Relaxed structures: Ni3PO7

In Ni3PO7, every Ni atom was replaced by Fe or Ga. Each began in the structure of Ni3PO7, and the atoms and the lattice relaxed within its symmetry.

Ni3PO7 (R3m), not the ground state, unstable to distortion according to a learned potential, relaxed in r2SCAN (VASP) (doubtful):
{"group": "R3m", "cell": {"a": 7.825, "c": 6.503}, "sites": [["Ni", "9b", 0.0776, 0.5388, 0.6679], ["O", "3a", 0, 0, 0.8332], ["O", "9b", 0.2086, 0.4171, 0.7855], ["O", "9b", 0.2178, 0.1089, 0.5329], ["P", "3a", 0, 0, 0.5824]]}

Fe3PO7 (R3m), spin-polarized, not the ground state, relaxed in r2SCAN (VASP):
{"group": "R3m", "cell": {"a": 8.042, "c": 6.905}, "sites": [["Fe", "9b", 0.0723, 0.5362, 0.6743], ["O", "3a", 0, 0, 0.825], ["O", "9b", 0.2066, 0.4131, 0.7771], ["O", "9b", 0.2088, 0.1044, 0.5324], ["P", "3a", 0, 0, 0.5981]]}

Ga3PO7 (R3m), relaxed in r2SCAN (VASP):
{"group": "R3m", "cell": {"a": 7.917, "c": 6.748}, "sites": [["Ga", "9b", 0.0734, 0.5367, 0.6719], ["O", "3a", 0, 0, 0.8285], ["O", "9b", 0.2069, 0.4139, 0.7769], ["O", "9b", 0.2127, 0.1064, 0.535], ["P", "3a", 0, 0, 0.5948]]}

Fe3PO7 (R3m), held on the lattice of Ni3PO7, spin-polarized, relaxed in r2SCAN (VASP):
{"group": "R3m", "cell": {"a": 7.826, "c": 6.503}, "sites": [["Fe", "9b", 0.0743, 0.5372, 0.6733], ["O", "3a", 0, 0, 0.8368], ["O", "9b", 0.2011, 0.4023, 0.7671], ["O", "9b", 0.2132, 0.1066, 0.5386], ["P", "3a", 0, 0, 0.6008]]}

Fe3PO7 (R3m), held on the lattice of Ni3PO7, spin-polarized, relaxed in PBEsol (VASP) (doubtful):
{"group": "R3m", "cell": {"a": 7.851, "c": 6.462}, "sites": [["Fe", "9b", 0.0802, 0.5401, 0.6683], ["O", "3a", 0, 0, 0.8327], ["O", "9b", 0.21, 0.42, 0.7855], ["O", "9b", 0.2178, 0.1089, 0.5322], ["P", "3a", 0, 0, 0.5839]]}
